Crystal record: NbTaV2O8 (Pmmm)

This crystal was modelled from NbWV2O8 (Pmmm; itself made from VO2 by substitution) by replacing W by Ta.

The geometry is from PBE (GPAW, 800 eV cutoff) under symmetry constraints. Values from the machine-learned potential MACE-MPA-0 follow a separate relaxation.

Computing times, on virtual CPUs of a shared server
Method | k-points | One run
PBE (GPAW) | 12×5×5 | 4.9 min on 8 CPUs
MACE-MPA-0 | n/a | 2 s on 1 CPU
One run is the wall time to compute the 12-atom cell from scratch, at fixed geometry with those k-points, plus any analysis of its bands, orbitals and charges, which differs between methods.

A machine-learned potential finds that this structure, once disturbed, distorts and gains at least 37 meV per atom. The density of states is a broadened average over interpolated bands, and can be 20% or more from the value at the Fermi level itself. PBE often misses the gap of magnetic compounds like this one. Bulk NbTaV2O8 was computed with parallel spins. At its relaxed geometry under PBE, one antiparallel start ends about 115 meV per magnetic atom higher, and no other order was tried.

The crystal is orthorhombic (Pmmm). Its primitive cell in POSCAR format:
NbTaV2O8
1.0
2.9976 0 0
0 6.6974 0
0 0 6.7183
O V Nb Ta
8 2 1 1
Direct
0 0 0.6971
0 0 0.3029
0.5 0.3029 0.5
0.5 0.6971 0.5
0 0.5 0.2016
0 0.5 0.7984
0.5 0.7953 0
0.5 0.2047 0
0 0 0
0.5 0 0.5
0 0.5 0.5
0.5 0.5 0

Method | Formation energy (eV/atom) | Spin moment per atom (μB) | Volume per atom (Å³) | Density of states within 0.4 eV of E_F (states/eV per atom)
PBE | −2.451 | 0.29 | 11.24 | 0.52
MACE-MPA-0 | n/a | n/a | 11.57 | n/a

It has no band gap in PBE.

At 0 K, MACE-MPA-0 finds it unstable, with imaginary vibration at the zone centre (down to 138i cm⁻¹).